Magnetic moments of Mo2Cr3Ge3C (P63/mcm)

The starting structure is that of Mo5Ge3C (P63/mcm), with the Mo on one of its sites replaced by Cr.

VASP relaxed the atoms and the lattice in PBE, with PBE PAW potentials (C, Cr_pv, Ge_d, Mo_pv), a 520 eV cutoff, Gaussian smearing of 0.1 eV and 4×4×5 k-points along the computed cell's own vectors. The spins are collinear and spin–orbit coupling is left out, so no moment has an orbital part. An atom's moment is the part within a sphere round it, so the atoms' moments needn't add up to the cell's. In a test, such moments on V to Ni lay typically 0.2 to 0.4 μB from measured ordered moments. In a test, a search of spin orders like the one below ended with antiparallel spins for three in four known antiferromagnets, and with parallel ones for seven in eight ferromagnets.

Computing times, on virtual CPUs of a shared Intel Xeon server
Method | k-points | Work | Runs | Total CPU time
PBE (VASP) | 4×4×5 | 1 cell of 18 atoms, relaxed | 5 | 10 h
A total includes any relaxation, mostly from another method's geometry, and further runs for band edges, spin states, other properties or references, whose cells and meshes can differ.

The PBE formation energy is against the pure elements, each relaxed by the same method, and has no fitted corrections. In a test on known compounds, such values lay typically 0.05 eV per atom from measured enthalpies, and over 0.18 in one case of ten.

Property | Method and value
Net spin moment of the 18-atom cell | PBE gives 7.80 μB
Formation energy | PBE gives 0.036 eV/atom
Volume | PBE gives 13.40 Å³ per atom

In PBE the state given has parallel spins, and no gap or one of under 0.1 eV. Its spins started with sizes of 3 μB on Cr. The crystal was first relaxed from a start with parallel spins, and two other patterns of signs were then tried at that geometry. The first state is the one given. The nearest other had antiparallel spins that cancel, and lay 3 meV per atom of Cr above it. So small a difference leaves the true order open. The relaxation kept the symmetry of the atoms and their starting spins. Any distortions of under 0.02 Å were then averaged out.

As the formation energy is positive, the crystal is unstable against its elements in this method.

The crystal is hexagonal (P63/mcm). Its 18-atom cell in JSON:
{"lattice_angstrom": [[7.278, 0.0, 0.0], [-3.639, 6.3029, 0.0], [0.0, 0.0, 5.2595]], "species": ["C", "C", "Cr", "Cr", "Cr", "Cr", "Cr", "Cr", "Ge", "Ge", "Ge", "Ge", "Ge", "Ge", "Mo", "Mo", "Mo", "Mo"], "fractional": [[0.0, 0.0, 0.0], [0.0, 0.0, 0.5], [0.0, 0.2134, 0.25], [0.7866, 0.0, 0.75], [0.2134, 0.2134, 0.75], [0.7866, 0.7866, 0.25], [0.2134, 0.0, 0.25], [0.0, 0.7866, 0.75], [0.0, 0.6021, 0.25], [0.3979, 0.0, 0.75], [0.6021, 0.6021, 0.75], [0.3979, 0.3979, 0.25], [0.6021, 0.0, 0.25], [0.0, 0.3979, 0.75], [0.3333, 0.6667, 0.5], [0.6667, 0.3333, 0.0], [0.3333, 0.6667, 0.0], [0.6667, 0.3333, 0.5]]}

Spin moments in μB, in the same order of atoms:
PBE: −0.13 −0.13 1.32 1.32 1.32 1.32 1.32 1.32 −0.04 −0.04 −0.04 −0.04 −0.04 −0.04 0.07 0.07 0.07 0.07